Triclinic Cd2GeSiAs3P from first principles

This crystal was modelled from Cd2GeSiP4 (I-4) by replacing 75% of the P by As in an ordered pattern.

The geometry is from r2SCAN (our DFT code, 500 eV cutoff). Single-point runs followed with the hybrid HSE06 (VASP). Values from PBEsol (our DFT code) follow a separate relaxation.

Computing times, on virtual CPUs of a shared AMD EPYC server
Method | k-points | One run
r2SCAN (our DFT code) | 6×6×6 | 4.3 min on 1 CPU
PBEsol (our DFT code) | 6×6×6 | 2.5 min on 1 CPU
HSE06 (VASP) | 3×3×3 | not given
One run is the wall time to compute the 8-atom cell from scratch, at fixed geometry with those k-points, plus any analysis of its bands, orbitals and charges, which differs between methods.

The formation energy's elemental references include orthorhombic P.

{"space_group": "P1 (No. 1)", "abc_angstrom": [5.874, 5.913, 6.874], "angles": [115.41, 114.8, 90.05], "sites": [["Si", "1a", 0.253, 0.7538, 0.4956], ["As", "1a", 0.8836, 0.4149, 0.2561], ["As", "1a", 0.1546, 0.1188, 0.7432], ["P", "1a", 0.3721, 0.8375, 0.2555], ["As", "1a", 0.5897, 0.6322, 0.7449], ["Ge", "1a", 0.4969, 0.5064, 0.0028], ["Cd", "1a", 0.0131, 0.9974, 0.0091], ["Cd", "1a", 0.7369, 0.239, 0.4928]]}

Property | Method and value
Band gap (eV) | r2SCAN gives 0.87, HSE06 gives 1.26, PBEsol gives 0.44
Formation energy (eV/atom) | r2SCAN gives −0.191, PBEsol gives −0.095
Volume per atom (Å³) | r2SCAN gives 23.87, PBEsol gives 23.55
Bulk modulus (GPa) | PBEsol gives 67
Harmonic-mean electron mass (m_e) | r2SCAN gives 0.071, PBEsol gives 0.043
Harmonic-mean hole mass (m_e) | r2SCAN gives 0.15, PBEsol gives 0.09

In r2SCAN the gap is direct; the valence edge is mainly As p and P p.

At 0 K, r2SCAN finds no imaginary vibration at the zone centre.